Relaxed structures: Ga2AlAsSb2

The outermost plane of As on both faces of a (010) film of Ga2AlAsSb2 was replaced by N or P. The film has 24 atoms in its cell. They relaxed, at the in-plane lattice that an earlier step gave it.

A (010) film of Ga2AlAsSb2, about 9 Å thick ({100} on the underlying tetragonal axes), relaxed in PBE (VASP):
24
Lattice="18.1026 0 0 0 4.2878 0 0 0 19.4481" pbc="T T F"
Sb 1.746 0 6.177
Sb 7.301 0 6.236
As 13.496 0 6.274
Al 14.637 2.144 6.914
Ga 8.63 2.144 7.043
Ga 2.961 2.144 7.162
Ga 0.237 0 8.42
Ga 12.304 0 8.476
Sb 16.732 2.144 8.563
Al 6.088 0 8.664
Sb 10.708 2.144 8.701
As 4.724 2.144 8.888
As 13.775 0 10.56
Sb 1.657 0 10.747
Al 15.139 2.144 10.784
Sb 7.681 0 10.885
Ga 3.253 2.144 10.972
Ga 9.288 2.144 11.028
Ga 12.012 0 12.286
Ga 17.682 0 12.405
Al 5.586 0 12.534
As 4.445 2.144 13.174
Sb 16.353 2.144 13.213
Sb 10.797 2.144 13.271

A (010) film of Ga2AlAsSb2, about 9 Å thick ({100} on the underlying tetragonal axes), with N for the outermost As, relaxed in PBE (VASP):
24
Lattice="18.1026 0 0 0 4.2878 0 0 0 20.0855" pbc="T T F"
Sb 1.409 0 6.435
Sb 7.611 0 6.403
Ga 2.76 2.144 7.25
Ga 8.874 2.144 7.323
N 13.894 0 7.746
Al 14.217 2.144 7.707
Al 6.107 0 8.664
As 4.701 2.144 8.749
Ga 0.086 0 8.792
Sb 16.553 2.144 9.05
Ga 12.516 0 9.085
Sb 10.836 2.144 9.127
Sb 1.785 0 10.959
Sb 7.502 0 11.036
Ga 3.465 2.144 11.001
As 13.753 0 11.336
Ga 9.137 2.144 11.293
Al 15.158 2.144 11.421
N 4.843 2.144 12.34
Al 5.165 0 12.378
Ga 11.811 0 12.836
Ga 17.925 0 12.762
Sb 10.46 2.144 13.65
Sb 16.663 2.144 13.682

A (010) film of Ga2AlAsSb2, about 9 Å thick ({100} on the underlying tetragonal axes), with P for the outermost As, relaxed in PBE (VASP):
24
Lattice="18.1026 0 0 0 4.2878 0 0 0 20.0855" pbc="T T F"
Sb 1.726 0 6.479
Sb 7.319 0 6.546
P 13.547 0 6.78
Al 14.583 2.144 7.307
Ga 2.955 2.144 7.449
Ga 8.645 2.144 7.356
Ga 0.234 0 8.734
Ga 12.309 0 8.817
Sb 16.727 2.144 8.887
Al 6.088 0 8.966
Sb 10.714 2.144 9.027
As 4.718 2.144 9.172
As 13.769 0 10.914
Sb 1.663 0 11.058
Al 15.139 2.144 11.119
Sb 7.676 0 11.199
Ga 3.258 2.144 11.268
Ga 9.285 2.144 11.352
Ga 12.006 0 12.637
Ga 17.696 0 12.729
Al 5.531 0 12.779
P 4.496 2.144 13.306
Sb 16.37 2.144 13.539
Sb 10.777 2.144 13.606
